Cu3SbS4 (Amm2)

Cu3SbS4 was modelled from Cu3SbS4 (I-42m) by rearranging the Cu and Sb atoms into a pattern of space group Ama2.

Method
VASP relaxed the cell in r2SCAN, with PBE PAW potentials (S, Cu, Sb), a 500 eV cutoff, Gaussian smearing of 0.1 eV. That geometry also served for the hybrid HSE06 (VASP).

Computing times, on virtual CPUs of a shared Intel Xeon server
Method | k-points | One run
r2SCAN (VASP) | 6×6×5 | not given
r2SCAN (GPAW) | 6×6×5 | 14 min on 8 CPUs
HSE06 (VASP) | 6×6×6 | not given
PBEsol+DMFT (w2dynamics) | 10×6×6 | not given
One run is the wall time to compute the 16-atom cell from scratch, at fixed geometry with those k-points, plus any analysis of its bands, orbitals and charges, which differs between methods. HSE06 (VASP) takes its exact exchange from every second k-point along each axis. DMFT's k-points and times are for primitive cells, which can have fewer atoms, and one run covers its bands and all the iterations of its loop.

The formation energy's elemental references include the S8 molecule. HSE06 tends to make a metal's bands too wide and its moments too large, so a GGA is often nearer to measurement. The density of states is a broadened average over interpolated bands, and can be 20% or more from the value at the Fermi level itself.

Structure
The crystal is orthorhombic (Amm2). Its 16-atom cell in fractional coordinates:
a, b, c = 6.338, 6.338, 7.498 Å; α, β, γ = 90°, 90°, 81.82°
S 0.6851 0.1851 0
S 0.1021 0.6021 0.5
S 0.5748 0.6839 0.75
S 0.1839 0.0748 0.25
S 0.1021 0.6021 0
S 0.6851 0.1851 0.5
S 0.1839 0.0748 0.75
S 0.5748 0.6839 0.25
Cu 0.0324 0.9614 0
Cu 0.4614 0.5324 0.5
Cu 0.5418 0.0418 0.75
Cu 0.5418 0.0418 0.25
Cu 0.4614 0.5324 0
Cu 0.0324 0.9614 0.5
Sb 0.9186 0.4186 0.25
Sb 0.9186 0.4186 0.75

Properties
Property | Method and value
Formation energy (eV/atom) | r2SCAN gives −0.264
Volume per atom (Å³) | r2SCAN gives 18.64
Density of states within 0.4 eV of E_F (states/eV per atom) | r2SCAN gives 0.50, HSE06 gives 0.32

It has no band gap in r2SCAN, and the states at the Fermi level are mainly Cu d and S p. It has none in HSE06 either. Dynamical mean-field theory (PBEsol+DMFT in w2dynamics; U = 9.4 eV and J = 0.98 eV on Cu d; a static U of 3 eV on S p and 2 eV on Sb p) describes the paramagnet at 600 K. Such results depend on U and J, and some true Mott insulators stay metals. The paramagnet is a Fermi liquid. It has a mass enhancement of 1.0 and no large unscreened d moment.

Experiment
A sample of this composition has been made, with a cell that fits I-42m (Goto et al., 2015).

Stability
At 0 K, the machine-learned potential PET-MAD-S 1.6 finds no imaginary vibration in a supercell of 64 atoms. In r2SCAN another ordering, of space group Fmm2, lies 60 meV/atom lower.